Relaxed structures: AcScTeO6

Films of AcScTeO6 with (11-20) faces were cut to different thicknesses. Each has the bulk's composition, and bare surfaces. Indices refer to the conventional cell of the ordered crystal (P312). The in-plane lattice was held at the bulk's, and all atoms relaxed.

AcScTeO6 (P312), relaxed in r2SCAN+rVV10:
{"group": "P312", "cell": {"a": 5.361, "c": 5.283}, "sites": [["Ac", "1d", "1/3", "2/3", 0.5], ["O", "6l", 0.3573, 0.0532, 0.7922], ["Sc", "1a", 0, 0, 0], ["Te", "1e", "2/3", "1/3", 0]]}

The (11-20) surface of AcScTeO6 (P312), 5.4 Å film, relaxed in HSE06:
18
Lattice="9.2801 0 0 0 5.3057 0 0 0 17.8594" pbc="T T F"
O 3.231 1.59 6.654
O 9.046 0.971 6.84
Sc 4.591 0.593 7.415
O 6.417 1.61 7.54
O 6.279 4.426 7.832
Te 7.735 0.292 7.897
Ac 1.573 2.428 7.967
O 3.334 4.334 8.234
O 8.836 4.118 8.482
O 4.196 1.188 9.377
O 7.974 0.971 9.625
Ac 6.213 2.877 9.892
O 1.639 0.88 10.027
Te 3.095 5.014 9.962
O 1.777 3.696 10.319
Sc 9.231 4.712 10.445
O 4.406 4.335 11.02
O 7.871 3.716 11.205

The (11-20) surface of AcScTeO6 (P312), 5.4 Å film, relaxed in PBEsol:
18
Lattice="9.2865 0 0 0 5.2752 0 0 0 17.8594" pbc="T T F"
O 3.248 1.633 6.625
O 9.11 0.928 6.881
Sc 4.59 0.622 7.4
O 6.437 1.623 7.529
O 6.24 4.387 7.826
Te 7.739 0.268 7.908
Ac 1.601 2.408 7.993
O 3.312 4.342 8.193
O 8.799 4.008 8.524
O 4.156 1.268 9.335
O 7.955 0.933 9.667
Ac 6.244 2.867 9.866
O 1.597 0.888 10.033
Te 3.096 5.008 9.952
O 1.794 3.652 10.331
Sc 9.233 4.653 10.459
O 4.467 4.347 10.978
O 7.892 3.642 11.234

The (11-20) surface of AcScTeO6 (P312), 5.4 Å film, relaxed in r2SCAN:
18
Lattice="9.3043 0 0 0 5.3127 0 0 0 17.8594" pbc="T T F"
O 3.261 1.632 6.612
O 9.106 0.92 6.876
Sc 4.605 0.619 7.39
O 6.458 1.615 7.532
O 6.262 4.426 7.838
Te 7.751 0.265 7.911
Ac 1.595 2.434 7.964
O 3.321 4.379 8.203
O 8.815 4.06 8.519
O 4.163 1.253 9.34
O 7.973 0.934 9.656
Ac 6.247 2.879 9.895
Te 3.099 5.048 9.948
O 1.61 0.887 10.021
O 1.806 3.698 10.328
Sc 9.257 4.693 10.469
O 4.454 4.393 10.983
O 7.913 3.681 11.247

The (11-20) surface of AcScTeO6 (P312), 5.4 Å film, relaxed in r2SCAN+rVV10:
18
Lattice="9.2859 0 0 0 5.283 0 0 0 17.8594" pbc="T T F"
O 3.265 1.648 6.587
O 9.109 0.876 6.9
Sc 4.599 0.633 7.375
O 6.463 1.611 7.533
O 6.231 4.396 7.842
Te 7.734 0.245 7.924
Ac 1.6 2.423 7.959
O 3.3 4.378 8.186
O 8.771 3.996 8.545
O 4.128 1.287 9.315
O 7.943 0.905 9.674
Ac 6.243 2.86 9.901
Te 3.091 5.038 9.935
O 1.588 0.887 10.018
O 1.82 3.672 10.326
Sc 9.242 4.65 10.484
O 4.466 4.407 10.959
O 7.908 3.635 11.273

The (11-20) surface of AcScTeO6 (P312), 8.0 Å film, relaxed in HSE06:
27
Lattice="9.2801 0 0 0 5.3057 0 0 0 20.5402" pbc="T T F"
O 9.039 0.858 6.648
O 3.208 1.391 6.711
O 6.317 1.209 6.995
Sc 4.532 0.343 7.519
Te 7.702 0.183 7.709
Ac 1.508 2.519 7.661
O 6.335 4.261 8.154
O 8.969 4.247 8.492
O 3.212 4.326 8.621
O 7.956 1.212 9.262
O 4.444 1.126 9.442
O 1.69 1.133 9.666
Sc 0.058 0 10.27
Te 3.138 0 10.27
Ac 6.183 2.653 10.27
O 1.69 4.173 10.874
O 4.444 4.18 11.098
O 7.956 4.094 11.279
O 3.212 0.98 11.919
O 8.969 1.058 12.048
O 6.335 1.045 12.386
Te 7.702 5.123 12.832
Ac 1.508 2.786 12.879
Sc 4.532 4.962 13.021
O 6.317 4.097 13.545
O 3.208 3.915 13.829
O 9.039 4.447 13.892

The (11-20) surface of AcScTeO6 (P312), 8.0 Å film, relaxed in PBEsol:
27
Lattice="9.2865 0 0 0 5.2752 0 0 0 20.5402" pbc="T T F"
O 9.065 0.899 6.647
O 3.21 1.418 6.724
O 6.307 1.243 6.99
Sc 4.53 0.356 7.519
Te 7.707 0.201 7.702
Ac 1.501 2.523 7.701
O 6.321 4.246 8.186
O 8.987 4.216 8.491
O 3.216 4.296 8.6
O 7.986 1.242 9.272
O 4.451 1.145 9.435
O 1.675 1.157 9.694
Sc 0.049 0 10.27
Te 3.14 0 10.27
Ac 6.198 2.638 10.27
O 1.675 4.119 10.846
O 4.451 4.13 11.105
O 7.986 4.033 11.268
O 3.216 0.979 11.941
O 8.987 1.059 12.049
O 6.321 1.029 12.355
Ac 1.501 2.753 12.84
Te 7.707 5.074 12.838
Sc 4.53 4.919 13.021
O 6.307 4.032 13.551
O 3.21 3.857 13.816
O 9.065 4.376 13.893

The (11-20) surface of AcScTeO6 (P312), 8.0 Å film, relaxed in r2SCAN:
27
Lattice="9.3043 0 0 0 5.3127 0 0 0 20.5402" pbc="T T F"
O 9.064 0.871 6.632
O 3.217 1.42 6.713
O 6.33 1.267 7.027
Sc 4.543 0.362 7.516
Te 7.72 0.202 7.703
Ac 1.504 2.546 7.681
O 6.338 4.29 8.162
O 8.986 4.255 8.491
O 3.221 4.339 8.607
O 8.008 1.238 9.261
O 4.453 1.14 9.445
O 1.692 1.15 9.686
Sc 0.058 0 10.27
Te 3.147 0 10.27
Ac 6.21 2.656 10.27
O 1.692 4.163 10.854
O 4.453 4.173 11.095
O 8.008 4.074 11.279
O 3.221 0.973 11.933
O 8.986 1.058 12.049
O 6.338 1.023 12.378
Te 7.72 5.111 12.837
Ac 1.504 2.767 12.859
Sc 4.543 4.95 13.025
O 6.33 4.046 13.513
O 3.217 3.893 13.827
O 9.064 4.441 13.909

The (11-20) surface of AcScTeO6 (P312), 8.0 Å film, relaxed in r2SCAN+rVV10:
27
Lattice="9.2859 0 0 0 5.283 0 0 0 20.5402" pbc="T T F"
O 9.053 0.847 6.629
O 3.206 1.412 6.714
O 6.319 1.276 7.039
Sc 4.534 0.359 7.517
Te 7.704 0.2 7.706
Ac 1.496 2.539 7.687
O 6.317 4.265 8.165
O 8.957 4.217 8.504
O 3.216 4.309 8.609
O 8.005 1.242 9.257
O 4.445 1.138 9.444
O 1.689 1.151 9.69
Sc 0.059 0 10.27
Te 3.142 0 10.27
Ac 6.204 2.641 10.27
O 1.689 4.132 10.85
O 4.445 4.145 11.096
O 8.005 4.041 11.283
O 3.216 0.974 11.931
O 8.957 1.066 12.036
O 6.317 1.018 12.375
Te 7.704 5.083 12.834
Ac 1.496 2.744 12.853
Sc 4.534 4.924 13.023
O 6.319 4.007 13.501
O 3.206 3.871 13.826
O 9.053 4.436 13.911

The (11-20) surface of AcScTeO6 (P312), 10.7 Å film, relaxed in HSE06:
36
Lattice="9.2801 0 0 0 5.3057 0 0 0 23.2209" pbc="T T F"
O 8.989 0.952 6.669
O 3.184 1.527 6.721
O 6.334 1.616 7.463
Sc 4.539 0.535 7.551
Te 7.708 0.367 7.814
Ac 1.527 2.617 7.785
O 6.282 4.452 7.877
O 8.804 4.263 8.57
O 3.321 4.354 8.569
O 8.084 1.28 9.41
O 4.368 1.227 9.477
O 1.64 1.02 9.581
Ac 6.213 2.866 9.94
Te 3.108 5.283 10.237
Sc 0.062 5.201 10.388
O 1.738 4.073 10.837
O 4.518 4.307 11.065
O 7.742 4.309 11.351
O 3.102 0.997 11.87
O 9.159 0.999 12.156
O 6.378 1.233 12.384
Sc 4.702 0.105 12.833
Te 7.748 0.023 12.984
Ac 1.573 2.44 13.281
O 6.28 4.286 13.64
O 9.008 4.079 13.744
O 3.444 4.025 13.811
O 4.164 1.043 14.651
O 7.961 0.952 14.652
O 1.642 0.854 15.344
Ac 6.167 2.689 15.436
Te 3.068 4.939 15.407
Sc 9.179 4.77 15.67
O 1.694 3.69 15.758
O 7.824 3.778 16.5
O 4.349 4.353 16.552

The (11-20) surface of AcScTeO6 (P312), 10.7 Å film, relaxed in PBEsol:
36
Lattice="9.2865 0 0 0 5.2752 0 0 0 23.2209" pbc="T T F"
O 9.025 0.972 6.674
O 3.171 1.531 6.745
O 6.326 1.645 7.471
Sc 4.538 0.543 7.561
Te 7.715 0.377 7.814
Ac 1.517 2.613 7.827
O 6.266 4.422 7.869
O 8.797 4.206 8.58
O 3.356 4.296 8.562
O 8.117 1.298 9.426
O 4.382 1.233 9.485
O 1.627 0.998 9.574
Ac 6.223 2.861 9.92
Te 3.112 5.231 10.243
Sc 0.06 5.147 10.386
O 1.726 3.995 10.824
O 4.538 4.263 11.092
O 7.726 4.283 11.334
O 3.083 0.992 11.887
O 9.181 1.013 12.129
O 6.37 1.28 12.397
Sc 4.704 0.128 12.835
Te 7.756 0.044 12.978
Ac 1.58 2.414 13.3
O 6.271 4.278 13.646
O 9.025 4.042 13.736
O 3.473 3.977 13.795
O 4.153 1.069 14.641
O 8 0.979 14.659
O 1.622 0.853 15.352
Ac 6.16 2.662 15.394
Te 3.071 4.898 15.407
O 1.683 3.63 15.75
Sc 9.181 4.733 15.66
O 7.814 3.744 16.476
O 4.382 4.303 16.547

The (11-20) surface of AcScTeO6 (P312), 10.7 Å film, relaxed in r2SCAN:
36
Lattice="9.3043 0 0 0 5.3127 0 0 0 23.2209" pbc="T T F"
O 9.03 0.918 6.663
O 3.184 1.515 6.725
O 6.352 1.611 7.447
Sc 4.55 0.522 7.547
Te 7.726 0.347 7.807
Ac 1.517 2.612 7.793
O 6.283 4.438 7.882
O 8.808 4.232 8.583
O 3.347 4.324 8.57
O 8.126 1.28 9.4
O 4.384 1.213 9.478
O 1.643 0.992 9.571
Ac 6.237 2.857 9.948
Te 3.119 5.266 10.238
Sc 0.062 5.189 10.385
O 1.739 4.045 10.84
O 4.532 4.295 11.086
O 7.751 4.321 11.353
O 3.099 0.992 11.868
O 9.185 1.018 12.135
O 6.391 1.267 12.381
Sc 4.714 0.124 12.836
Te 7.771 0.047 12.983
Ac 1.585 2.455 13.273
O 9.037 4.1 13.743
O 6.295 4.321 13.65
O 3.474 4.033 13.821
O 4.156 1.081 14.638
O 7.999 0.988 14.65
O 1.631 0.875 15.339
Ac 6.169 2.7 15.428
Te 3.073 4.966 15.414
Sc 9.203 4.791 15.674
O 1.7 3.702 15.774
O 7.836 3.798 16.496
O 4.378 4.395 16.558

The (11-20) surface of AcScTeO6 (P312), 10.7 Å film, relaxed in r2SCAN+rVV10:
36
Lattice="9.2859 0 0 0 5.283 0 0 0 23.2209" pbc="T T F"
O 9.019 0.871 6.666
O 3.167 1.475 6.737
O 6.34 1.587 7.451
Sc 4.542 0.493 7.558
Te 7.709 0.322 7.813
Ac 1.502 2.582 7.799
O 6.266 4.386 7.887
O 8.779 4.175 8.602
O 3.351 4.257 8.589
O 8.126 1.266 9.395
O 4.386 1.179 9.49
O 1.644 0.956 9.563
Ac 6.229 2.823 9.963
Te 3.115 5.209 10.246
Sc 0.062 5.144 10.389
O 1.732 3.994 10.858
O 4.521 4.245 11.11
O 7.725 4.302 11.357
O 3.082 0.981 11.864
O 9.164 1.038 12.111
O 6.375 1.289 12.363
Sc 4.705 0.139 12.832
Te 7.758 0.074 12.975
Ac 1.586 2.46 13.258
O 9.029 4.104 13.731
O 6.287 4.327 13.658
O 3.483 4.016 13.826
O 7.994 1.026 14.632
O 4.136 1.108 14.619
O 1.623 0.897 15.334
Ac 6.145 2.701 15.422
Te 3.066 4.961 15.408
Sc 9.185 4.79 15.663
O 1.697 3.696 15.77
O 7.81 3.808 16.484
O 4.377 4.412 16.555
